Trigonal Hg2Zn2Se3Te from first principles

Hg2Zn2Se3Te was modelled from Cd2Zn2Se3Te (R3m; itself made from ZnSe by substitution) by replacing Cd by Hg.

How was it computed?
The geometry is from r2SCAN (our DFT code, 500 eV cutoff) under symmetry constraints. Values from the hybrid HSE06 (our DFT code) and PBEsol (our DFT code) follow a separate relaxation.

Computing times, on virtual CPUs of a shared AMD EPYC server
Method | k-points | One run
r2SCAN (our DFT code) | 7×7×7 | 2.2 min on 1 CPU
PBEsol (our DFT code) | 7×7×7 | 67 s on 1 CPU
r2SCAN+rVV10 (our DFT code) | 7×7×7 | 67 s on 6 CPUs
mTASK (VASP) | 7×7×7 | not given
M06-SX (VASP) | 4×4×4 | not given
HSE06 (our DFT code) | 4×4×4 | 86 s on 2 CPUs
One run is the wall time to compute the 8-atom cell from scratch, at fixed geometry with those k-points, plus any analysis of its bands, orbitals and charges, which differs between methods. Semilocal runs correct the energies, forces and stresses of HSE06 (our DFT code) for a coarse k-mesh, and a single run's time leaves them out.

Spin-orbit coupling is left out of the properties listed below, though the crystal holds Hg and Te. The HSE06 k-mesh is coarse, which can put its gap about 0.05 eV off.

Where are the atoms?
{"space_group": "R3m (No. 160, hexagonal axes)", "abc_angstrom": [4.264, 4.264, 41.987], "angles": [90, 90, 120], "sites": [["Zn", "3a", 0, 0, 0.5005], ["Zn", "3a", 0, 0, 0.7492], ["Se", "3a", 0, 0, 0.312], ["Se", "3a", 0, 0, 0.5586], ["Se", "3a", 0, 0, 0.0661], ["Hg", "3a", 0, 0, 0.0026], ["Hg", "3a", 0, 0, 0.2489], ["Te", "3a", 0, 0, 0.8122]]}

Hg has 4 Se at 2.65 to 2.67 Å.

What does the calculation predict?
Band gap (eV): r2SCAN gives 0.11, HSE06 gives 0.57, PBEsol gives 0.00
Formation energy (eV/atom): r2SCAN gives −0.455, HSE06 gives −0.511, PBEsol gives −0.348
Volume per atom (Å³): r2SCAN gives 27.55, HSE06 gives 27.75, PBEsol gives 26.95
Bulk modulus (GPa): PBEsol gives 53
Harmonic-mean electron mass (m_e): HSE06 gives 0.056
Harmonic-mean hole mass (m_e): HSE06 gives 0.15

The r2SCAN gap is so narrow that the bands may be crossed or inverted.

What is known of its stability?
At 0 K, r2SCAN finds no imaginary vibration at the zone centre.